Relaxed structures: CaAgCuSi2

Hydrostatic pressure was applied to CaAgCuSi2. The atoms and the lattice relaxed at each pressure.

CaAgCuSi2 (I-4m2), relaxed in AM05 (VASP):
{"group": "I-4m2", "cell": {"a": 4.107, "c": 10.169}, "sites": [["Ag", "2d", 0, 0.5, 0.75], ["Ca", "2a", 0, 0, 0], ["Cu", "2c", 0, 0.5, 0.25], ["Si", "4e", 0, 0, 0.3863]]}

CaAgCuSi2 (I-4m2), relaxed in r2SCAN+SOC (our DFT code):
{"group": "I-4m2", "cell": {"a": 4.148, "c": 10.218}, "sites": [["Ag", "2d", 0, 0.5, 0.75], ["Ca", "2a", 0, 0, 0], ["Cu", "2c", 0, 0.5, 0.25], ["Si", "4e", 0, 0, 0.3867]]}

CaAgCuSi2 (I-4m2), relaxed in r2SCAN-L (VASP):
{"group": "I-4m2", "cell": {"a": 4.152, "c": 10.289}, "sites": [["Ag", "2d", 0, 0.5, 0.75], ["Ca", "2a", 0, 0, 0], ["Cu", "2c", 0, 0.5, 0.25], ["Si", "4e", 0, 0, 0.3883]]}

CaAgCuSi2 (I-4m2), relaxed in HSE06 (our DFT code):
{"group": "I-4m2", "cell": {"a": 4.17, "c": 10.257}, "sites": [["Ag", "2d", 0, 0.5, 0.75], ["Ca", "2a", 0, 0, 0], ["Cu", "2c", 0, 0.5, 0.25], ["Si", "4e", 0, 0, 0.3881]]}

CaAgCuSi2 (I-4m2), relaxed in HISS (our DFT code):
{"group": "I-4m2", "cell": {"a": 4.164, "c": 10.244}, "sites": [["Ag", "2d", 0, 0.5, 0.75], ["Ca", "2a", 0, 0, 0], ["Cu", "2c", 0, 0.5, 0.25], ["Si", "4e", 0, 0, 0.3887]]}

CaAgCuSi2 (I-4m2), relaxed in LDA (CP2K):
{"group": "I-4m2", "cell": {"a": 4.084, "c": 10.051}, "sites": [["Ag", "2d", 0, 0.5, 0.75], ["Ca", "2a", 0, 0, 0], ["Cu", "2c", 0, 0.5, 0.25], ["Si", "4e", 0, 0, 0.3861]]}

CaAgCuSi2 (I-4m2), at 1.5 GPa, relaxed in r2SCAN (our DFT code):
{"group": "I-4m2", "cell": {"a": 4.122, "c": 10.186}, "sites": [["Ag", "2d", 0, 0.5, 0.75], ["Ca", "2a", 0, 0, 0], ["Cu", "2c", 0, 0.5, 0.25], ["Si", "4e", 0, 0, 0.387]]}

CaAgCuSi2 (I-4m2), at 1.5 GPa, relaxed in PBEsol (our DFT code):
{"group": "I-4m2", "cell": {"a": 4.087, "c": 10.126}, "sites": [["Ag", "2d", 0, 0.5, 0.75], ["Ca", "2a", 0, 0, 0], ["Cu", "2c", 0, 0.5, 0.25], ["Si", "4e", 0, 0, 0.3863]]}

CaAgCuSi2 (I-4m2), at 1.5 GPa, relaxed in AM05 (VASP):
{"group": "I-4m2", "cell": {"a": 4.081, "c": 10.139}, "sites": [["Ag", "2d", 0, 0.5, 0.75], ["Ca", "2a", 0, 0, 0], ["Cu", "2c", 0, 0.5, 0.25], ["Si", "4e", 0, 0, 0.3866]]}

CaAgCuSi2 (I-4m2), at 1.5 GPa, relaxed in r2SCAN+SOC (our DFT code):
{"group": "I-4m2", "cell": {"a": 4.122, "c": 10.183}, "sites": [["Ag", "2d", 0, 0.5, 0.75], ["Ca", "2a", 0, 0, 0], ["Cu", "2c", 0, 0.5, 0.25], ["Si", "4e", 0, 0, 0.3869]]}

CaAgCuSi2 (I-4m2), at 1.5 GPa, relaxed in r2SCAN-L (VASP):
{"group": "I-4m2", "cell": {"a": 4.126, "c": 10.25}, "sites": [["Ag", "2d", 0, 0.5, 0.75], ["Ca", "2a", 0, 0, 0], ["Cu", "2c", 0, 0.5, 0.25], ["Si", "4e", 0, 0, 0.3884]]}

CaAgCuSi2 (I-4m2), at 1.5 GPa, relaxed in HSE06 (our DFT code):
{"group": "I-4m2", "cell": {"a": 4.142, "c": 10.22}, "sites": [["Ag", "2d", 0, 0.5, 0.75], ["Ca", "2a", 0, 0, 0], ["Cu", "2c", 0, 0.5, 0.25], ["Si", "4e", 0, 0, 0.3882]]}

CaAgCuSi2 (I-4m2), at 1.5 GPa, relaxed in HISS (our DFT code):
{"group": "I-4m2", "cell": {"a": 4.138, "c": 10.2}, "sites": [["Ag", "2d", 0, 0.5, 0.75], ["Ca", "2a", 0, 0, 0], ["Cu", "2c", 0, 0.5, 0.25], ["Si", "4e", 0, 0, 0.3886]]}

CaAgCuSi2 (I-4m2), at 1.5 GPa, relaxed in LDA (CP2K):
{"group": "I-4m2", "cell": {"a": 4.061, "c": 10.022}, "sites": [["Ag", "2d", 0, 0.5, 0.75], ["Ca", "2a", 0, 0, 0], ["Cu", "2c", 0, 0.5, 0.25], ["Si", "4e", 0, 0, 0.3864]]}

CaAgCuSi2 (I-4m2), at 3 GPa, relaxed in r2SCAN (our DFT code):
{"group": "I-4m2", "cell": {"a": 4.098, "c": 10.153}, "sites": [["Ag", "2d", 0, 0.5, 0.75], ["Ca", "2a", 0, 0, 0], ["Cu", "2c", 0, 0.5, 0.25], ["Si", "4e", 0, 0, 0.3871]]}

CaAgCuSi2 (I-4m2), at 3 GPa, relaxed in PBEsol (our DFT code):
{"group": "I-4m2", "cell": {"a": 4.063, "c": 10.099}, "sites": [["Ag", "2d", 0, 0.5, 0.75], ["Ca", "2a", 0, 0, 0], ["Cu", "2c", 0, 0.5, 0.25], ["Si", "4e", 0, 0, 0.3865]]}

CaAgCuSi2 (I-4m2), at 3 GPa, relaxed in AM05 (VASP):
{"group": "I-4m2", "cell": {"a": 4.057, "c": 10.111}, "sites": [["Ag", "2d", 0, 0.5, 0.75], ["Ca", "2a", 0, 0, 0], ["Cu", "2c", 0, 0.5, 0.25], ["Si", "4e", 0, 0, 0.3868]]}

CaAgCuSi2 (I-4m2), at 3 GPa, relaxed in r2SCAN+SOC (our DFT code):
{"group": "I-4m2", "cell": {"a": 4.098, "c": 10.149}, "sites": [["Ag", "2d", 0, 0.5, 0.75], ["Ca", "2a", 0, 0, 0], ["Cu", "2c", 0, 0.5, 0.25], ["Si", "4e", 0, 0, 0.387]]}

CaAgCuSi2 (I-4m2), at 3 GPa, relaxed in r2SCAN-L (VASP):
{"group": "I-4m2", "cell": {"a": 4.101, "c": 10.213}, "sites": [["Ag", "2d", 0, 0.5, 0.75], ["Ca", "2a", 0, 0, 0], ["Cu", "2c", 0, 0.5, 0.25], ["Si", "4e", 0, 0, 0.3885]]}

CaAgCuSi2 (I-4m2), at 3 GPa, relaxed in HSE06 (our DFT code):
{"group": "I-4m2", "cell": {"a": 4.117, "c": 10.181}, "sites": [["Ag", "2d", 0, 0.5, 0.75], ["Ca", "2a", 0, 0, 0], ["Cu", "2c", 0, 0.5, 0.25], ["Si", "4e", 0, 0, 0.3882]]}

CaAgCuSi2 (I-4m2), at 3 GPa, relaxed in HISS (our DFT code):
{"group": "I-4m2", "cell": {"a": 4.114, "c": 10.161}, "sites": [["Ag", "2d", 0, 0.5, 0.75], ["Ca", "2a", 0, 0, 0], ["Cu", "2c", 0, 0.5, 0.25], ["Si", "4e", 0, 0, 0.3886]]}

CaAgCuSi2 (I-4m2), at 3 GPa, relaxed in LDA (CP2K):
{"group": "I-4m2", "cell": {"a": 4.039, "c": 9.995}, "sites": [["Ag", "2d", 0, 0.5, 0.75], ["Ca", "2a", 0, 0, 0], ["Cu", "2c", 0, 0.5, 0.25], ["Si", "4e", 0, 0, 0.3866]]}

CaAgCuSi2 (I-4m2), at 4.5 GPa, relaxed in r2SCAN (our DFT code):
{"group": "I-4m2", "cell": {"a": 4.076, "c": 10.122}, "sites": [["Ag", "2d", 0, 0.5, 0.75], ["Ca", "2a", 0, 0, 0], ["Cu", "2c", 0, 0.5, 0.25], ["Si", "4e", 0, 0, 0.3872]]}

CaAgCuSi2 (I-4m2), at 4.5 GPa, relaxed in PBEsol (our DFT code):
{"group": "I-4m2", "cell": {"a": 4.041, "c": 10.073}, "sites": [["Ag", "2d", 0, 0.5, 0.75], ["Ca", "2a", 0, 0, 0], ["Cu", "2c", 0, 0.5, 0.25], ["Si", "4e", 0, 0, 0.3867]]}

CaAgCuSi2 (I-4m2), at 4.5 GPa, relaxed in AM05 (VASP):
{"group": "I-4m2", "cell": {"a": 4.035, "c": 10.085}, "sites": [["Ag", "2d", 0, 0.5, 0.75], ["Ca", "2a", 0, 0, 0], ["Cu", "2c", 0, 0.5, 0.25], ["Si", "4e", 0, 0, 0.387]]}

CaAgCuSi2 (I-4m2), at 4.5 GPa, relaxed in r2SCAN+SOC (our DFT code):
{"group": "I-4m2", "cell": {"a": 4.076, "c": 10.118}, "sites": [["Ag", "2d", 0, 0.5, 0.75], ["Ca", "2a", 0, 0, 0], ["Cu", "2c", 0, 0.5, 0.25], ["Si", "4e", 0, 0, 0.3872]]}

CaAgCuSi2 (I-4m2), at 4.5 GPa, relaxed in r2SCAN-L (VASP):
{"group": "I-4m2", "cell": {"a": 4.077, "c": 10.179}, "sites": [["Ag", "2d", 0, 0.5, 0.75], ["Ca", "2a", 0, 0, 0], ["Cu", "2c", 0, 0.5, 0.25], ["Si", "4e", 0, 0, 0.3886]]}

CaAgCuSi2 (I-4m2), at 4.5 GPa, relaxed in HSE06 (our DFT code):
{"group": "I-4m2", "cell": {"a": 4.094, "c": 10.146}, "sites": [["Ag", "2d", 0, 0.5, 0.75], ["Ca", "2a", 0, 0, 0], ["Cu", "2c", 0, 0.5, 0.25], ["Si", "4e", 0, 0, 0.3883]]}

CaAgCuSi2 (I-4m2), at 4.5 GPa, relaxed in HISS (our DFT code):
{"group": "I-4m2", "cell": {"a": 4.091, "c": 10.126}, "sites": [["Ag", "2d", 0, 0.5, 0.75], ["Ca", "2a", 0, 0, 0], ["Cu", "2c", 0, 0.5, 0.25], ["Si", "4e", 0, 0, 0.3887]]}

CaAgCuSi2 (I-4m2), at 4.5 GPa, relaxed in LDA (CP2K):
{"group": "I-4m2", "cell": {"a": 4.018, "c": 9.971}, "sites": [["Ag", "2d", 0, 0.5, 0.75], ["Ca", "2a", 0, 0, 0], ["Cu", "2c", 0, 0.5, 0.25], ["Si", "4e", 0, 0, 0.3868]]}

CaAgCuSi2 (I-4m2), at 6 GPa, relaxed in r2SCAN (our DFT code):
{"group": "I-4m2", "cell": {"a": 4.055, "c": 10.093}, "sites": [["Ag", "2d", 0, 0.5, 0.75], ["Ca", "2a", 0, 0, 0], ["Cu", "2c", 0, 0.5, 0.25], ["Si", "4e", 0, 0, 0.3874]]}

CaAgCuSi2 (I-4m2), at 6 GPa, relaxed in PBEsol (our DFT code):
{"group": "I-4m2", "cell": {"a": 4.02, "c": 10.048}, "sites": [["Ag", "2d", 0, 0.5, 0.75], ["Ca", "2a", 0, 0, 0], ["Cu", "2c", 0, 0.5, 0.25], ["Si", "4e", 0, 0, 0.3869]]}

CaAgCuSi2 (I-4m2), at 6 GPa, relaxed in AM05 (VASP):
{"group": "I-4m2", "cell": {"a": 4.015, "c": 10.059}, "sites": [["Ag", "2d", 0, 0.5, 0.75], ["Ca", "2a", 0, 0, 0], ["Cu", "2c", 0, 0.5, 0.25], ["Si", "4e", 0, 0, 0.3872]]}

CaAgCuSi2 (I-4m2), at 6 GPa, relaxed in r2SCAN+SOC (our DFT code):
{"group": "I-4m2", "cell": {"a": 4.055, "c": 10.089}, "sites": [["Ag", "2d", 0, 0.5, 0.75], ["Ca", "2a", 0, 0, 0], ["Cu", "2c", 0, 0.5, 0.25], ["Si", "4e", 0, 0, 0.3873]]}

CaAgCuSi2 (I-4m2), at 6 GPa, relaxed in r2SCAN-L (VASP):
{"group": "I-4m2", "cell": {"a": 4.056, "c": 10.149}, "sites": [["Ag", "2d", 0, 0.5, 0.75], ["Ca", "2a", 0, 0, 0], ["Cu", "2c", 0, 0.5, 0.25], ["Si", "4e", 0, 0, 0.3887]]}

CaAgCuSi2 (I-4m2), at 6 GPa, relaxed in HSE06 (our DFT code):
{"group": "I-4m2", "cell": {"a": 4.073, "c": 10.112}, "sites": [["Ag", "2d", 0, 0.5, 0.75], ["Ca", "2a", 0, 0, 0], ["Cu", "2c", 0, 0.5, 0.25], ["Si", "4e", 0, 0, 0.3883]]}

CaAgCuSi2 (I-4m2), at 6 GPa, relaxed in HISS (our DFT code):
{"group": "I-4m2", "cell": {"a": 4.07, "c": 10.093}, "sites": [["Ag", "2d", 0, 0.5, 0.75], ["Ca", "2a", 0, 0, 0], ["Cu", "2c", 0, 0.5, 0.25], ["Si", "4e", 0, 0, 0.3887]]}

CaAgCuSi2 (I-4m2), at 6 GPa, relaxed in LDA (CP2K):
{"group": "I-4m2", "cell": {"a": 3.998, "c": 9.947}, "sites": [["Ag", "2d", 0, 0.5, 0.75], ["Ca", "2a", 0, 0, 0], ["Cu", "2c", 0, 0.5, 0.25], ["Si", "4e", 0, 0, 0.387]]}
